Relaxed structures: AgCNS

In AgCNS, one Ag atom in 8 was replaced by Mo, Sb or Bi. All runs used one cell of 32 atoms, in which the atoms and the lattice relaxed.

AgCNS (Pnnm), relaxed in TM (VASP) (doubtful: it relaxed to a cell whose proportions differ from the given one's by over 8%):
{"group": "Pnnm", "cell": {"a": 7.114, "b": 10.938, "c": 3.751}, "sites": [["Ag", "4g", 0.1358, 0.8794, 0], ["C", "4g", 0.1173, 0.6359, 0.5], ["N", "4g", 0.2237, 0.5536, 0.5], ["S", "4g", 0.0277, 0.2465, 0.5]]}

AgCNS (Pnnm), relaxed in HISS (our DFT code):
{"group": "Pnnm", "cell": {"a": 7.095, "b": 11.383, "c": 4.274}, "sites": [["Ag", "4g", 0.1906, 0.8454, 0], ["C", "4g", 0.1639, 0.6229, 0.5], ["N", "4g", 0.2443, 0.5353, 0.5], ["S", "4g", 0.0482, 0.749, 0.5]]}

Mo substituting for Ag in AgCNS (Pnnm), 1 in 8, spin-polarized, relaxed in PBEsol (our DFT code):
32
Lattice="-6.7869 0.2404 3.9523 6.7727 -0.1871 3.9265 -0.3319 11.0031 0.0721" pbc="T T T"
S -0.12 2.933 1.758
C 0.909 4.216 1.983
Ag -2.868 4.055 2.103
N 1.675 5.093 2.139
N -1.838 5.924 2.106
C -1.171 6.89 2.107
Ag 2.15 7.169 2.141
S -0.237 8.255 2.118
Ag 1.049 1.278 3.082
N -1.774 0.546 3.891
C -2.598 1.38 3.925
S 3.277 2.517 3.94
C -4.627 9.825 3.916
N -5.353 10.767 3.92
C 4.432 1.348 4.031
S -3.761 2.584 4.033
S -3.752 8.429 3.969
Ag -1.38 9.53 3.987
N 1.419 10.506 4.044
N 5.492 0.797 4.095
Mo -6.002 1.502 4.098
S 3.233 8.342 4.099
C 2.204 9.629 4.066
Ag 5.599 9.54 4.155
S -0.026 2.629 5.869
Ag -2.387 3.882 5.901
C 0.845 4.024 5.858
N 1.547 4.975 5.853
N -1.833 5.949 5.899
Ag 1.925 7.077 5.933
C -1.217 6.947 5.953
S -0.349 8.357 6.012

Mo substituting for Ag in AgCNS (Pnnm), 1 in 8, spin-polarized, relaxed in r2SCAN (our DFT code):
32
Lattice="-6.9218 0.2277 3.9584 6.9135 -0.0916 3.9378 -0.2454 11.1677 0.1867" pbc="T T T"
S -0.077 3.1 1.71
C 1.035 4.301 1.948
N 1.851 5.118 2.119
Ag -2.98 4.18 2.179
N -1.856 6.045 2.219
C -1.127 6.956 2.213
S -0.11 8.254 2.207
Ag 2.412 7.223 2.308
Ag 0.953 1.444 3.305
N -1.808 0.593 3.848
C -2.643 1.402 3.931
Ag -1.291 9.702 3.945
S 3.392 2.607 4.007
S -3.733 8.569 4.046
C -4.645 9.938 4.024
N -5.369 10.868 4.038
C 4.599 1.507 4.109
S -3.821 2.573 4.098
N 5.63 0.928 4.187
Mo -6.086 1.484 4.206
S 3.377 8.6 4.217
C 2.304 9.848 4.174
N 1.5 10.697 4.162
Ag 5.805 9.782 4.343
S -0.037 2.78 5.731
C 0.86 4.149 5.798
Ag -2.441 4.056 5.892
N 1.563 5.087 5.864
N -1.844 6.174 6.015
C -1.194 7.144 6.068
Ag 2.022 7.215 6.062
S -0.301 8.528 6.122

Bi substituting for Ag in AgCNS (Pnnm), 1 in 8, relaxed in PBEsol (our DFT code):
32
Lattice="-7.6445 0.0154 3.9973 7.6445 -0.0154 3.9973 -0.0444 10.7879 0" pbc="T T T"
N -1.794 5.871 1.746
Ag -2.527 3.884 1.82
N 1.609 4.928 1.844
C -1.135 6.84 1.811
C 0.93 3.977 1.923
Ag 2.146 7.002 1.924
S -0.185 8.197 1.88
S -0.025 2.622 2.075
N 5.063 0.183 3.997
N -1.685 0.483 3.997
Bi -6.434 1.239 3.997
C 4.524 1.225 3.997
C -2.341 1.457 3.997
Ag 1.334 1.616 3.997
S 3.765 2.71 3.997
S -3.24 2.837 3.997
S -3.954 7.687 3.997
S 3.239 7.946 3.997
C -4.461 9.242 3.997
C 2.376 9.342 3.997
Ag -0.819 9.359 3.997
Ag 6.98 9.95 3.997
N 1.707 10.315 3.997
N -4.803 10.37 3.997
S -0.025 2.622 5.92
C 0.93 3.977 6.072
Ag 2.146 7.002 6.07
S -0.185 8.197 6.115
Ag -2.527 3.884 6.175
N 1.609 4.928 6.15
N -1.794 5.871 6.249
C -1.135 6.84 6.184

Bi substituting for Ag in AgCNS (Pnnm), 1 in 8, relaxed in HSE06 (our DFT code):
32
Lattice="-8.0355 0.1037 4.2294 8.0355 -0.1037 4.2294 -0.1709 10.9747 0" pbc="T T T"
N -1.934 5.989 1.872
C -1.31 6.964 1.927
Ag -2.736 3.963 2.015
C 1.01 3.999 2.046
N 1.609 4.985 1.966
S -0.386 8.339 2.002
Ag 2.079 7.16 2.064
S 0.132 2.593 2.191
N 5.368 0.212 4.229
N -1.747 0.467 4.229
C 4.835 1.24 4.229
Bi -6.76 1.379 4.229
C -2.372 1.444 4.229
Ag 1.523 1.673 4.229
S 4.072 2.722 4.229
S -3.272 2.827 4.229
S -4.483 7.939 4.229
S 3.147 8.069 4.229
Ag -1.043 9.425 4.229
C -4.947 9.508 4.229
C 2.328 9.494 4.229
Ag 7.23 10.094 4.229
N 1.729 10.491 4.229
N -5.27 10.627 4.229
S 0.132 2.593 6.268
Ag -2.736 3.963 6.444
C 1.01 3.999 6.413
Ag 2.079 7.16 6.394
N 1.609 4.985 6.493
C -1.31 6.964 6.531
S -0.386 8.339 6.457
N -1.934 5.989 6.587
